Relaxed structures: LiAg3Rh2O6

A uniaxial stress strained LiAg3Rh2O6 along [001]. Positive strain is tensile. Indices refer to the conventional cell of the ordered crystal (C2/m). The atoms and the rest of the lattice relaxed, so that the only stress is the imposed one.

LiAg3Rh2O6 (C2/m), +1.5% uniaxial strain along [001], spin-polarized, relaxed in PBE (VASP):
{"group": "C2/m", "cell": {"a": 5.295, "b": 9.127, "c": 6.635, "beta": 107.27}, "sites": [["Ag", "2a", 0, 0, 0], ["Ag", "4g", 0, 0.3267, 0], ["Li", "2d", 0, 0.5, 0.5], ["O", "4i", 0.0813, 0, 0.3328], ["O", "8j", 0.117, 0.3224, 0.3333], ["Rh", "4h", 0, 0.1667, 0.5]]}

LiAg3Rh2O6 (C2/m), +3% uniaxial strain along [001], spin-polarized, relaxed in PBE (VASP):
{"group": "C2/m", "cell": {"a": 5.294, "b": 9.089, "c": 6.734, "beta": 108.68}, "sites": [["Ag", "2a", 0, 0, 0], ["Ag", "4g", 0, 0.3262, 0], ["Li", "2d", 0, 0.5, 0.5], ["O", "4i", 0.0758, 0, 0.3324], ["O", "8j", 0.1123, 0.3221, 0.3327], ["Rh", "4h", 0, 0.1667, 0.5]]}

LiAg3Rh2O6 (C2/m), +4.5% uniaxial strain along [001], spin-polarized, relaxed in PBE (VASP):
{"group": "C2/m", "cell": {"a": 5.293, "b": 9.052, "c": 6.834, "beta": 110.0}, "sites": [["Ag", "2a", 0, 0, 0], ["Ag", "4g", 0, 0.3259, 0], ["Li", "2d", 0, 0.5, 0.5], ["O", "4i", 0.0707, 0, 0.3322], ["O", "8j", 0.1078, 0.3218, 0.3321], ["Rh", "4h", 0, 0.1667, 0.5]]}

LiAg3Rh2O6 (C2/m), +4.5% uniaxial strain along [001], other dimensions held, spin-polarized, relaxed in PBE (VASP):
{"group": "C2/m", "cell": {"a": 5.316, "b": 9.163, "c": 6.83, "beta": 106.46}, "sites": [["Ag", "2a", 0, 0, 0], ["Ag", "4g", 0, 0.325, 0], ["Li", "2d", 0, 0.5, 0.5], ["O", "4i", 0.0792, 0, 0.3342], ["O", "8j", 0.1212, 0.3196, 0.3339], ["Rh", "4h", 0, 0.1668, 0.5]]}
